BeCuC2N4 (C222)

BeCuC2N4 was derived from BeCN2 (I-4m2) by replacing 50% of the Be by Mg in an ordered pattern, then replacing Mg by Cu.

PBEsol: plane-wave DFT (VASP), gave the structure
PET-OMAD-S: machine-learned potential, relaxed for itself

Computing times, on virtual CPUs of a shared AMD EPYC server
Method | k-points | One run
PBEsol (VASP) | 9×9×8 | 4.8 min on 1 CPU
mTASK (VASP) | 9×9×8 | 14 min on 2 CPUs
PET-OMAD-S | n/a | under 1 s on 1 CPU
One run is the wall time to compute the 8-atom cell from scratch, at fixed geometry with those k-points, plus any analysis of its bands, orbitals and charges, which differs between methods.

The formation energy's elemental references include diamond-cubic C. The density of states is a broadened average over interpolated bands, and can be 20% or more from the value at the Fermi level itself.

The crystal is orthorhombic (C222). Its primitive cell in extended XYZ format, in Å:
8
Lattice="-1.5827 -1.5827 4.4878 -1.5827 -1.5827 -4.4878 2.9924 -2.9924 0" pbc="T T T"
Cu 0 0 0
Be -0.086 -3.079 0
C 0.03 -1.613 -2.244
C 1.38 -2.962 2.244
N -1.478 -3.099 1.019
N 1.306 -3.059 1.019
N -0.066 -1.687 -1.019
N -0.107 -4.471 -1.019

Property | PBEsol | PET-OMAD-S
Formation energy (eV/atom) | −0.084 | −0.077
Volume per atom (Å³) | 10.63 | 10.73
Bulk modulus (GPa) | 99 | 99
Density of states at E_F (states/eV per atom) | 0.46 | n/a
Shear modulus (GPa) | 24 | 20
Debye temperature from elasticity (K) | 430 | 396
Highest phonon at Γ (cm⁻¹) | 2060 | 2044

It has no band gap in PBEsol, and the states at the Fermi level are mainly Cu d and N p. The hybrid HSE06 in the program VASP has no result, as it failed a test of convergence.

At 0 K, PBEsol finds no imaginary vibration at the zone centre.